PbCd2SnTe4 (Pmmm)

The starting structure is that of PbCdTe2 (P4/mmm), with half of the Pb replaced by Sn in one ordered arrangement.

Method
The geometry is from r2SCAN (VASP, 450 eV cutoff) under symmetry constraints. Values from PBEsol (VASP), the machine-learned potential SevenNet-l3i5 and mBEEF (VASP) follow a separate relaxation.

Computing times, on virtual CPUs of a shared Intel Xeon server
Method | k-points | One run
r2SCAN (VASP) | 8×6×4 | not given
r2SCAN (GPAW) | 8×6×4 | 3.2 min on 8 CPUs
PBEsol (VASP) | 8×6×4 | not given
LAK (VASP) | 8×6×4 | not given
mBEEF (VASP) | 8×6×4 | not given
HSE06 (VASP) | 8×6×4 | not given
HSE12s (VASP) | 8×6×4 | not given
SevenNet-l3i5 | n/a | under 1 s on 1 CPU
One run is the wall time to compute the 8-atom cell from scratch, at fixed geometry with those k-points, plus any analysis of its bands, orbitals and charges, which differs between methods. HSE06 (VASP) takes its exact exchange from every second k-point along each axis.

A machine-learned potential finds that this structure, once disturbed, distorts and gains at least 18 meV per atom. mBEEF is a meta-GGA that was fitted to molecules, solids and adsorption together. The density of states is a broadened average over interpolated bands, and can be 20% or more from the value at the Fermi level itself.

Structure
The crystal is orthorhombic (Pmmm). Its primitive cell in POSCAR format:
PbCd2SnTe4
1.0
4.4282 0 0
0 6.2614 0
0 0 8.8708
Cd Sn Te Pb
2 1 4 1
Direct
0 0 0.7495
0 0 0.2505
0.5 0.5 0
0 0.5 0.7569
0.5 0 0
0 0.5 0.2431
0.5 0 0.5
0.5 0.5 0.5

Properties
Method | Formation energy (eV/atom) | Volume per atom (Å³) | Bulk modulus (GPa) | Density of states at E_F (states/eV per atom)
r2SCAN | −0.375 | 30.74 | n/a | 0.16
PBEsol | −0.280 | 29.55 | n/a | 0.20
SevenNet-l3i5 | −0.309 | 31.42 | 43 | n/a
mBEEF | −0.309 | 30.36 | n/a | 0.17

It has no band gap in r2SCAN. It has none in HSE06 or HSE12s either.

Stability
At 0 K, SevenNet-l3i5 finds it unstable, with imaginary vibration at the zone centre (down to 35i cm⁻¹).